Relaxed structures: Cd2Mg2S3Se

The amount of Bi in Cd2Mg2S3Se was varied, by putting it in place of one Mg atom (next to 4 S) in cells of 32 and 16 atoms. In each cell the atoms and the lattice relaxed.

Cd2Mg2S3Se (Pmm2), relaxed in r2SCAN (VASP):
{"group": "Pmm2", "cell": {"a": 4.132, "b": 4.141, "c": 11.615}, "sites": [["Cd", "1a", 0, 0, 0.5098], ["Cd", "1d", 0.5, 0.5, 0.2535], ["Mg", "1a", 0, 0, 0.984], ["Mg", "1d", 0.5, 0.5, 0.7523], ["S", "1b", 0, 0.5, 0.6382], ["S", "1c", 0.5, 0, 0.3817], ["S", "1c", 0.5, 0, 0.8679], ["Se", "1b", 0, 0.5, 0.1126]]}

Cd2Mg2S3Se (Pmm2), relaxed in PBEsol+D3(BJ) (SIESTA):
{"group": "Pmm2", "cell": {"a": 4.106, "b": 4.108, "c": 11.435}, "sites": [["Cd", "1a", 0, 0, 0.5084], ["Cd", "1d", 0.5, 0.5, 0.256], ["Mg", "1a", 0, 0, 0.9852], ["Mg", "1d", 0.5, 0.5, 0.7501], ["S", "1b", 0, 0.5, 0.6348], ["S", "1c", 0.5, 0, 0.3822], ["S", "1c", 0.5, 0, 0.8674], ["Se", "1b", 0, 0.5, 0.1158]]}

Bi substituting for Mg (next to 4 S) in Cd2Mg2S3Se (Pmm2), 12.5% Bi, relaxed in LDA (VASP):
{"group": "Fmm2", "cell": {"a": 8.273, "b": 16.697, "c": 22.583}, "sites": [["Bi", "4a", 0, 0, 0.256], ["Cd", "4a", 0, 0, 0.4963], ["Cd", "4a", 0, 0, 0.9937], ["Cd", "8c", 0, 0.2492, 0.9999], ["Cd", "16e", 0.2496, 0.1281, 0.8728], ["Mg", "4a", 0, 0, 0.755], ["Mg", "8c", 0, 0.24, 0.7453], ["Mg", "16e", 0.2499, 0.1253, 0.6308], ["S", "8b", 0.25, 0.25, 0.1879], ["S", "8b", 0.25, 0.25, 0.4372], ["S", "8c", 0, 0.1235, 0.8092], ["S", "8c", 0, 0.1469, 0.3106], ["S", "8d", 0.2273, 0, 0.6882], ["S", "8d", 0.2472, 0, 0.4314], ["Se", "8c", 0, 0.1217, 0.0664], ["Se", "8c", 0, 0.1241, 0.5663]]}

Bi substituting for Mg (next to 4 S) in Cd2Mg2S3Se (Pmm2), 12.5% Bi, relaxed in r2SCAN (VASP):
{"group": "Fmm2", "cell": {"a": 8.409, "b": 16.922, "c": 22.924}, "sites": [["Bi", "4a", 0, 0, 0.0059], ["Cd", "4a", 0, 0, 0.247], ["Cd", "4a", 0, 0, 0.745], ["Cd", "8c", 0, 0.2489, 0.7504], ["Cd", "16e", 0.2494, 0.1282, 0.6219], ["Mg", "4a", 0, 0, 0.5035], ["Mg", "8c", 0, 0.24, 0.4948], ["Mg", "16e", 0.2493, 0.1252, 0.3813], ["S", "8b", 0.25, 0.25, 0.1873], ["S", "8b", 0.25, 0.25, 0.4378], ["S", "8c", 0, 0.123, 0.5577], ["S", "8c", 0, 0.1479, 0.0596], ["S", "8d", 0.2265, 0, 0.4381], ["S", "8d", 0.2477, 0, 0.1816], ["Se", "8c", 0, 0.1219, 0.8183], ["Se", "8c", 0, 0.1244, 0.3174]]}

Bi substituting for Mg (next to 4 S) in Cd2Mg2S3Se (Pmm2), 12.5% Bi, relaxed in PBEsol+D3(BJ) (SIESTA):
{"group": "Fmm2", "cell": {"a": 8.343, "b": 16.865, "c": 22.375}, "sites": [["Bi", "4a", 0, 0, 0.2586], ["Cd", "4a", 0, 0, 0.4954], ["Cd", "4a", 0, 0, 0.9905], ["Cd", "8c", 0, 0.249, 0.0011], ["Cd", "16e", 0.2478, 0.1296, 0.3726], ["Mg", "4a", 0, 0, 0.7584], ["Mg", "8c", 0, 0.2382, 0.7435], ["Mg", "16e", 0.2488, 0.1235, 0.1311], ["S", "8b", 0.25, 0.25, 0.1862], ["S", "8b", 0.25, 0.25, 0.4385], ["S", "8c", 0, 0.1247, 0.8106], ["S", "8c", 0, 0.1496, 0.3098], ["S", "8d", 0.2244, 0, 0.6899], ["S", "8d", 0.2454, 0, 0.4294], ["Se", "8c", 0, 0.1197, 0.0657], ["Se", "8c", 0, 0.1233, 0.5664]]}

Bi substituting for Mg (next to 4 S) in Cd2Mg2S3Se (Pmm2), 25% Bi, spin-polarized, relaxed in LDA (VASP):
16
Lattice="-4.128 4.1459 -0.0299 -4.128 -4.1459 -0.0299 4.2132 0 11.6231" pbc="T T T"
Se -4.126 -2.07 1.309
Se -4.024 2.076 1.413
Cd -2.066 -2.07 2.883
Cd -1.979 2.076 3.022
S -6.144 0.044 4.332
S -2.016 -0.038 4.362
Cd 0.05 -0.123 5.797
Cd -4.078 0.13 5.767
S -0.23 2.076 7.016
S 0.03 -2.07 7.356
Mg -2.044 2.076 8.603
Bi -2.543 -2.07 8.981
S 2.281 -0.24 10.235
S -1.847 0.247 10.205
Mg -3.916 -0.039 11.494
Mg 0.212 0.045 11.524

Bi substituting for Mg (next to 4 S) in Cd2Mg2S3Se (Pmm2), 25% Bi, spin-polarized, relaxed in r2SCAN (VASP) (doubtful):
16
Lattice="-4.2135 4.2384 -0.0098 -4.2135 -4.2384 -0.0098 4.2429 0 11.7411" pbc="T T T"
Se -4.238 -2.116 1.339
Se -4.121 2.123 1.401
Cd -2.104 -2.116 2.901
Cd -2.046 2.123 3.059
S -6.288 0.05 4.4
S -2.074 -0.043 4.409
Cd 0.037 -0.11 5.862
Cd -4.176 0.117 5.853
S -0.233 2.123 7.16
S 0.096 -2.116 7.4
Mg -2.105 2.123 8.74
Bi -2.594 -2.116 9.123
S 2.214 -0.258 10.374
S -2 0.265 10.364
Mg -4.106 -0.019 11.655
Mg 0.107 0.026 11.665

Bi substituting for Mg (next to 4 S) in Cd2Mg2S3Se (Pmm2), 25% Bi, spin-polarized, relaxed in PBEsol+D3(BJ) (SIESTA):
16
Lattice="-4.1438 4.1578 -0.0286 -4.1438 -4.1578 -0.0286 4.2256 0 11.6345" pbc="T T T"
Se -4.169 -2.075 1.3
Se -4.033 2.082 1.441
Cd -2.1 -2.075 2.873
Cd -1.978 2.082 3.067
S -6.16 0.06 4.347
S -2.016 -0.053 4.375
Cd 0.065 -0.148 5.808
Cd -4.079 0.155 5.779
S -0.272 2.082 6.977
S -0.023 -2.075 7.397
Mg -2.074 2.082 8.592
Bi -2.603 -2.075 8.985
S 2.319 -0.241 10.231
S -1.825 0.248 10.203
Mg -3.898 -0.045 11.509
Mg 0.246 0.052 11.538
